Crystal record: Hf4ZrTi3S16 (P-3m1)

This crystal was built from HfZrSe4 (P-3m1; itself made from HfSe2 by substitution) by replacing Se by S, then replacing 75% of the Zr by Ti in an ordered pattern.

How was it computed?
We optimised the atoms and lattice with plane-wave PBE+D3(BJ) in our DFT code, keeping the symmetry. We then ran the hybrid B3LYP (VASP) on the result. For comparison we relaxed it with the machine-learned potential MACE-MPA-0+D3(BJ).

Computing times, on virtual CPUs of a shared Intel Xeon (Granite Rapids) server
Method | k-points | One run
PBE+D3(BJ) (our DFT code) | 3×3×2 | 97 s on 1 CPU
r2SCAN+D3(BJ) (our DFT code) | 3×3×2 | 48 s on 2 CPUs
B3LYP (VASP) | 2×2×1 | not given
MACE-MPA-0+D3(BJ) | n/a | under 1 s on 1 CPU
One run is the wall time to compute the 24-atom cell from scratch, at fixed geometry with those k-points, plus any analysis of its bands, orbitals and charges, which differs between methods.

The formation energy's elemental references include the S8 molecule.

Where are the atoms?
data_Hf4ZrTi3S16
_symmetry_space_group_name_H-M 'P-3m1'
_symmetry_Int_Tables_number 164
_cell_length_a 7.068
_cell_length_b 7.068
_cell_length_c 11.331
_cell_angle_alpha 90
_cell_angle_beta 90
_cell_angle_gamma 120
loop_
_atom_site_label
_atom_site_fract_x
_atom_site_fract_y
_atom_site_fract_z
S1 0.3334 0.1667 0.3686
S2 0.3333 0.6667 0.369
S3 0.6667 0.3333 0.1203
S4 0.1734 0.3468 0.1235
Ti1 0 0.5 0
Zr1 0 0 0
Hf1 0 0.5 0.5
Hf2 0 0 0.5

What is known of its stability?
At 0 K, PBE+D3(BJ) finds it unstable, with imaginary vibration at the zone centre (down to 125i cm⁻¹).

What does the calculation predict?
Band gap (eV): PBE+D3(BJ) gives 0.20, B3LYP gives 1.38
Formation energy (eV/atom): PBE+D3(BJ) gives −1.566, MACE-MPA-0+D3(BJ) gives −1.557
Volume per atom (Å³): PBE+D3(BJ) gives 20.43, MACE-MPA-0+D3(BJ) gives 20.77
Bulk modulus (GPa): PBE+D3(BJ) gives 41, MACE-MPA-0+D3(BJ) gives 40

The PBE+D3(BJ) gap is so narrow that the bands may be crossed or inverted.